Crystal record: AlB5As6 (P-6m2)

AlB5As6 was modelled from AlB5N6 (P-6m2; itself made from BN by substitution) by replacing N by As.

VASP relaxed the cell in PBE+D3(BJ), with PBE PAW potentials (B, Al, As), a 520 eV cutoff, Gaussian smearing of 0.1 eV. That geometry also served for the hybrid HSE06@PBE (GPAW).

Computing times, on virtual CPUs of a shared server
Method | k-points | One run
PBE+D3(BJ) (VASP) | 9×9×1 | not given
HSE06@PBE (GPAW) | 5×5×1 | 75 s on 4 CPUs
One run is the wall time to compute the 12-atom cell from scratch, at fixed geometry with those k-points, plus any analysis of its bands, orbitals and charges, which differs between methods.

A machine-learned potential finds that this structure, once disturbed, distorts and gains at least 595 meV per atom. In PBE+D3(BJ), the valence edge lies off the points of symmetry and was only roughly located, which at times puts the hole mass 10% or more off.

Property | PBE+D3(BJ) | HSE06@PBE
Band gap (eV) | 0.50 | 0.97
Formation energy (eV/atom) | 0.675 | n/a
Volume per atom (Å³) | 19.48 | n/a
Harmonic-mean electron mass (m_e) | 0.412 | n/a
Harmonic-mean hole mass (m_e) | 0.43 | n/a

In PBE+D3(BJ) the gap is indirect; the valence edge is mainly As p; the conduction edge is mainly B p. The tight-binding model GFN1-xTB has no result, as it relaxes the crystal to another structure.

In PBE+D3(BJ) it is unstable against its elements.

The crystal is hexagonal (P-6m2). Its primitive cell in POSCAR format:
AlB5As6
1.0
3.5249 0 0
-1.7624 3.0526 0
0 0 21.7301
B As Al
5 6 1
Direct
0.3333 0.6667 0.1701
0 0 0.3345
0.3333 0.6667 0.5
0 0 0.6655
0.3333 0.6667 0.8299
0.3333 0.6667 0
0.6667 0.3333 0.1696
0.3333 0.6667 0.334
0.6667 0.3333 0.5
0.3333 0.6667 0.666
0.6667 0.3333 0.8304
0 0 0

Al has 3 As at 2.04 Å; B has 3 As at 2.04 Å.